Computed properties of Au4CuIn (Cmmm)

This crystal was derived from Au4AgIn (Cmmm) by replacing Ag by Cu.

Structure relaxed by r2SCAN in our DFT code. Relaxed separately: the hybrid HSE06 (our DFT code), PBEsol (our DFT code) and the machine-learned potential PET-OMat-S.

Computing times, on virtual CPUs of a shared AMD EPYC server
Method | k-points | One run
r2SCAN (our DFT code) | 9×9×8 | 80 s on 1 CPU
r2SCAN (VASP) | 9×9×8 | not given
PBEsol (our DFT code) | 9×9×8 | 54 s on 1 CPU
r2SCAN+SOC (our DFT code) | 9×9×8 | 1.7 min on 6 CPUs
mBEEF (VASP) | 9×9×8 | not given
HSE06 (our DFT code) | 9×9×8 | 59 s on 8 CPUs
HSE12s (our DFT code) | 9×9×8 | 72 s on 8 CPUs
PET-OMat-S | n/a | under 1 s on 1 CPU
One run is the wall time to compute the 6-atom cell from scratch, at fixed geometry with those k-points, plus any analysis of its bands, orbitals and charges, which differs between methods.

A machine-learned potential finds that this structure, once disturbed, distorts and gains at least 22 meV per atom. HSE06 tends to make a metal's bands too wide and its moments too large, so a GGA is often nearer to measurement. The density of states is a broadened average over interpolated bands, and can be 20% or more from the value at the Fermi level itself.

{"space_group": "Cmmm (No. 65)", "abc_angstrom": [4.8, 9.109, 4.738], "angles": [90, 90, 90], "sites": [["Cu", "2a", 0, 0, 0], ["In", "2c", 0, 0.5, 0.5], ["Au", "4i", 0, 0.3366, 0], ["Au", "4j", 0, 0.1586, 0.5]]}

At 0 K, PBEsol finds it unstable, with imaginary vibration at the zone centre (down to 37i cm⁻¹).

Property | Method and value
Formation energy (eV/atom) | r2SCAN gives −0.069, HSE06 gives −0.100, PBEsol gives −0.060, PET-OMat-S gives −0.067
Volume per atom (Å³) | r2SCAN gives 17.26, HSE06 gives 17.33, PBEsol gives 16.81, PET-OMat-S gives 17.78
Density of states within 0.4 eV of E_F (states/eV per atom) | r2SCAN gives 0.28, HSE06 gives 0.24, PBEsol gives 0.29

It has no band gap in r2SCAN. It has none in HSE06 or HSE12s either.